Computed properties of Zr4InN2S (P-6m2)

Zr4InN2S was derived from Zr4InC2S (P-6m2) by replacing C by N.

We optimised the atoms and lattice with plane-wave r2SCAN in our DFT code, keeping the symmetry. For comparison we relaxed it with PBEsol (our DFT code) and the machine-learned potential SevenNet-0.

Computing times, on virtual CPUs of a shared AMD EPYC server
Method | k-points | One run
r2SCAN (our DFT code) | 14×14×3 | 64 s on 1 CPU
PBEsol (our DFT code) | 14×14×3 | 35 s on 1 CPU
mBEEF (VASP) | 14×14×3 | not given
r2SCAN+D3(BJ)-ATM (our DFT code) | 14×14×3 | 46 s on 1 CPU
HSE06 (our DFT code) | 11×11×3 | 63 s on 6 CPUs
SevenNet-0 | n/a | under 1 s on 1 CPU
One run is the wall time to compute the 8-atom cell from scratch, at fixed geometry with those k-points, plus any analysis of its bands, orbitals and charges, which differs between methods.

The formation energy's elemental references include the S8 molecule. The resistivity is only the part that phonons cause in a perfect, ordered crystal, by the Boltzmann equation with harmonic phonons and no thermal expansion. In tests, half of 74 compounds measured 1.1 to 2 times r2SCAN's value, or 1.2 to 2.1 times PBEsol's, in part from their defects. A quarter measured more, carbides often several times as much, and a few about a third less than was computed. The mean over directions is the inverse of the mean conductivity, and is near a polycrystal's value. The density of states is a broadened average over interpolated bands, and can be 20% or more from the value at the Fermi level itself.

The crystal is hexagonal (P-6m2). Its primitive cell in POSCAR format:
Zr4InN2S
1.0
3.3463 0 0
-1.6731 2.898 0
0 0 13.395
N S Zr In
2 1 4 1
Direct
0.6667 0.3333 0.2711
0.6667 0.3333 0.7289
0.3333 0.6667 0.5
0 0 0.3648
0 0 0.6352
0.3333 0.6667 0.1836
0.3333 0.6667 0.8164
0 0 0

Property | r2SCAN | PBEsol | SevenNet-0
Formation energy (eV/atom) | −1.534 | −1.528 | −1.350
Volume per atom (Å³) | 16.24 | 15.80 | 16.40
Resistivity from phonons at 300 K (mean over directions), in μΩ cm | 33.3 | 28.6 | n/a
Bulk modulus (GPa) | n/a | 162 | 141
Density of states at E_F (states/eV per atom) | 0.38 | 0.38 | n/a
Shear modulus (GPa) | n/a | 88 | 49

It has no band gap in r2SCAN, and the states at the Fermi level are mainly Zr d. It has none in HSE06 either.

At 0 K, r2SCAN finds no imaginary vibration in a supercell of 256 atoms.